Crystal record: VMo2S3Se3 (P3m1)

VMo2S3Se3 was built from NbMo2S3Se3 (P3m1; itself made from MoS2 by substitution) by replacing Nb by V.

GPAW relaxed the cell in PBE+D3(BJ), with GPAW's PBE PAW data sets, plane waves to 550 eV, Gaussian smearing of 0.1 eV, D3(BJ) dispersion. That geometry also served for LAK (VASP) and LDA (VASP).

Computing times, on virtual CPUs of a shared server
Method | k-points | One run
PBE+D3(BJ) (GPAW) | 11×11×2 | 4.7 min on 8 CPUs
LDA (VASP) | 11×11×2 | not given
LAK (VASP) | 11×11×2 | not given
One run is the wall time to compute the 9-atom cell from scratch, at fixed geometry with those k-points, plus any analysis of its bands, orbitals and charges, which differs between methods.

The density of states is a broadened average over interpolated bands, and can be 20% or more from the value at the Fermi level itself. The formation energy's elemental references include the S8 molecule. The spins were started parallel, and another order may lie lower.

Trigonal, P3m1 (No. 156), with a = 3.219 Å, c = 18.131 Å
S 1a (0, 0, 0.4200), 1c (2/3, 1/3, 0.9063), 1b (1/3, 2/3, 0.7557)
Se 1a (0, 0, 0.2506), 1c (2/3, 1/3, 0.0843), 1b (1/3, 2/3, 0.5778)
V 1b (1/3, 2/3, 0.3415)
Mo 1a (0, 0, 0.9899), 1c (2/3, 1/3, 0.6720)

Formation energy (eV/atom): PBE+D3(BJ) gives −0.849
Spin moment per atom (μB): PBE+D3(BJ) gives 0.08, LAK gives 0.10, LDA gives 0.03
Volume per atom (Å³): PBE+D3(BJ) gives 18.08
Density of states at E_F (states/eV per atom): PBE+D3(BJ) gives 0.20, LAK gives 0.12, LDA gives 0.34

It has no band gap in PBE+D3(BJ), and the states at the Fermi level are mainly V d. Local-orbital optB88-vdW in the program SIESTA disagrees on the volume per atom, giving 19.66 Å³.